Relaxed structures: TiSi2O6

The Si and Ti atoms of TiSi2O6 were arranged in different patterns on the sites that they share. All patterns used one cell of 18 atoms with 6 of these sites, and the atoms and the lattice relaxed.

TiSi2O6 (C222), C222 order with 67% unlike pairs, relaxed in LDA (VASP):
{"group": "C222", "cell": {"a": 5.124, "b": 9.369, "c": 5.798}, "sites": [["O", "4g", 0, 0.2175, 0], ["O", "8l", 0.1979, 0.3882, 0.679], ["Si", "4k", 0.25, 0.25, 0.8404], ["Ti", "2c", 0, 0.5, 0.5]]}

TiSi2O6 (C222), P2 order with 67% unlike pairs, relaxed in LDA (VASP):
{"group": "C222", "cell": {"a": 5.347, "b": 8.928, "c": 11.642}, "sites": [["O", "8l", 0.0138, 0.2059, 0.2345], ["O", "8l", 0.1773, 0.4013, 0.583], ["O", "8l", 0.1785, 0.3942, 0.077], ["Si", "2b", 0, 0.5, 0], ["Si", "2c", 0, 0.5, 0.5], ["Si", "4k", 0.25, 0.25, 0.1543], ["Ti", "4k", 0.25, 0.25, 0.6769]]}

TiSi2O6 (C222), P2 order with 33% unlike pairs, unstable to distortion according to a learned potential, relaxed in LDA (VASP):
{"group": "C222", "cell": {"a": 5.218, "b": 9.017, "c": 11.703}, "sites": [["O", "4g", 0, 0.1993, 0], ["O", "4h", 0, 0.2079, 0.5], ["O", "8l", 0.1787, 0.3933, 0.3484], ["O", "8l", 0.182, 0.4025, 0.8111], ["Si", "4j", 0, 0.5, 0.2713], ["Si", "4k", 0.25, 0.25, 0.4247], ["Ti", "4k", 0.25, 0.25, 0.9036]]}

TiSi2O6 (C222), C222 order with 33% unlike pairs, unstable to distortion according to a learned potential, relaxed in LDA (VASP):
{"group": "C222", "cell": {"a": 5.218, "b": 9.017, "c": 11.704}, "sites": [["O", "4g", 0, 0.1993, 0], ["O", "4h", 0, 0.2079, 0.5], ["O", "8l", 0.1788, 0.3933, 0.3484], ["O", "8l", 0.182, 0.4025, 0.8111], ["Si", "4j", 0, 0.5, 0.2712], ["Si", "4k", 0.25, 0.25, 0.4247], ["Ti", "4k", 0.25, 0.25, 0.9037]]}
